Computed properties of Fe4RhGa5 (P4/mmm)

This crystal was modelled from Fe4IrAl5 (P4/mmm) by replacing Al by Ga, then replacing Ir by Rh.

How was it computed?
We optimised the atoms and lattice with plane-wave PBEsol in VASP, keeping the symmetry. For comparison we relaxed it with the machine-learned potential PET-OMat-S.

Computing times, on virtual CPUs of a shared AMD EPYC server
Method | k-points | One run
PBEsol (VASP) | 11×11×2 | not given
rSCAN (GPAW) | 11×11×2 | 14 min on 8 CPUs
OFR2 (VASP) | 11×11×2 | not given
PET-OMat-S | n/a | under 1 s on 1 CPU
PBEsol+DMFT (w2dynamics) | 12×12×2 | not given
One run is the wall time to compute the 10-atom cell from scratch, at fixed geometry with those k-points, plus any analysis of its bands, orbitals and charges, which differs between methods. DMFT's k-points and times are for primitive cells, which can have fewer atoms, and one run covers its bands and all the iterations of its loop.

The anisotropy is the energy with the spins across an axis, as a mean over such directions, less that with them along it. Here that axis is the crystal's main axis of symmetry. It is the spin-orbit part alone, with no dipolar or shape energy, for a perfectly ordered crystal at 0 K, from the magnetic force theorem on a finer k-mesh than the one listed (in the first method, 22×22×5). In tests on 17 metals, PBEsol gave the measured sign for 16, but came within a factor of two for only 10. The spins were started parallel, and another order may lie lower.

Where are the atoms?
{"space_group": "P4/mmm (No. 123)", "abc_angstrom": [2.888, 2.888, 14.353], "angles": [90, 90, 90], "sites": [["Ga", "1d", 0.5, 0.5, 0.5], ["Ga", "2h", 0.5, 0.5, 0.1101], ["Ga", "2h", 0.5, 0.5, 0.3036], ["Fe", "2g", 0, 0, 0.207], ["Fe", "2g", 0, 0, 0.4022], ["Rh", "1a", 0, 0, 0]]}

What does the calculation predict?
Formation energy (eV/atom): PBEsol gives −0.256, PET-OMat-S gives −0.162
Spin moment per atom (μB): PBEsol gives 0.24
Volume per atom (Å³): PBEsol gives 11.97, PET-OMat-S gives 12.48
Magnetocrystalline anisotropy (positive for an easy axis), in meV/atom: PBEsol gives 0.012

It has no band gap in PBEsol, and the states at the Fermi level are mainly Fe d. rSCAN in the program GPAW disagrees on the spin moment per atom, giving 0.76 μB. LDA in the program GPAW has no result, as it didn't converge within the allowed steps. Dynamical mean-field theory (PBEsol+DMFT in w2dynamics; U = 6.6 eV and J = 0.82 eV on Fe d; U = 4.5 eV and J = 0.67 eV on Rh d) describes the paramagnet at 600 K. Such results depend on U and J. The paramagnet is a Fermi liquid. It has a mass enhancement of 1.8 and unscreened d moments of up to 0.8 μB.

What is known of its stability?
At 0 K, PET-OMat-S finds it unstable, with imaginary vibration in a supercell of 40 atoms (down to 47i cm⁻¹).